Relaxed structures: NiPt

A uniaxial stress strained NiPt along [001]. Positive strain is tensile. Indices refer to the conventional cell of the ordered crystal (P2/m). On the cubic axes of the simpler crystal in which Ni and Pt aren't told apart, [001] is of the type <211>. The atoms and the rest of the lattice relaxed, so that the only stress is the imposed one.

NiPt (P2/m), spin-polarized, relaxed in PBEsol:
{"group": "P2/m", "cell": {"a": 6.431, "b": 2.675, "c": 8.983, "beta": 91.65}, "sites": [["Ni", "1a", 0, 0, 0], ["Ni", "1c", 0, 0, 0.5], ["Ni", "2m", 0.3375, 0, 0.3281], ["Ni", "2n", 0.3278, 0.5, 0.0879], ["Pt", "2m", 0.3411, 0, 0.8469], ["Pt", "2n", 0.0138, 0.5, 0.2496], ["Pt", "2n", 0.329, 0.5, 0.578]]}

NiPt (P2/m), +1% uniaxial strain along [001], spin-polarized, relaxed in PBEsol:
{"group": "P2/m", "cell": {"a": 6.415, "b": 2.666, "c": 9.073, "beta": 91.25}, "sites": [["Ni", "1a", 0, 0, 0], ["Ni", "1c", 0, 0, 0.5], ["Ni", "2m", 0.3373, 0, 0.3286], ["Ni", "2n", 0.3285, 0.5, 0.0869], ["Pt", "2m", 0.3407, 0, 0.8463], ["Pt", "2n", 0.0142, 0.5, 0.2493], ["Pt", "2n", 0.3291, 0.5, 0.5784]]}

NiPt (P2/m), +2% uniaxial strain along [001], spin-polarized, relaxed in PBEsol:
{"group": "P2/m", "cell": {"a": 6.397, "b": 2.657, "c": 9.163, "beta": 90.91}, "sites": [["Ni", "1a", 0, 0, 0], ["Ni", "1c", 0, 0, 0.5], ["Ni", "2m", 0.337, 0, 0.3292], ["Ni", "2n", 0.3289, 0.5, 0.0858], ["Pt", "2m", 0.3406, 0, 0.8458], ["Pt", "2n", 0.0145, 0.5, 0.2489], ["Pt", "2n", 0.3292, 0.5, 0.5789]]}

NiPt (P2/m), +3% uniaxial strain along [001], spin-polarized, relaxed in PBEsol:
{"group": "P2/m", "cell": {"a": 6.378, "b": 2.65, "c": 9.253, "beta": 90.6}, "sites": [["Ni", "1a", 0, 0, 0], ["Ni", "1c", 0, 0, 0.5], ["Ni", "2m", 0.3366, 0, 0.3299], ["Ni", "2n", 0.3291, 0.5, 0.0847], ["Pt", "2m", 0.3407, 0, 0.8454], ["Pt", "2n", 0.0147, 0.5, 0.2486], ["Pt", "2n", 0.3293, 0.5, 0.5794]]}

NiPt (P2/m), +3% uniaxial strain along [001], other dimensions held, spin-polarized, relaxed in PBEsol:
{"group": "P2/m", "cell": {"a": 6.431, "b": 2.675, "c": 9.252, "beta": 91.7}, "sites": [["Ni", "1a", 0, 0, 0], ["Ni", "1c", 0, 0, 0.5], ["Ni", "2m", 0.3369, 0, 0.3293], ["Ni", "2n", 0.3269, 0.5, 0.0861], ["Pt", "2m", 0.3415, 0, 0.8464], ["Pt", "2n", 0.0136, 0.5, 0.2492], ["Pt", "2n", 0.3299, 0.5, 0.5792]]}
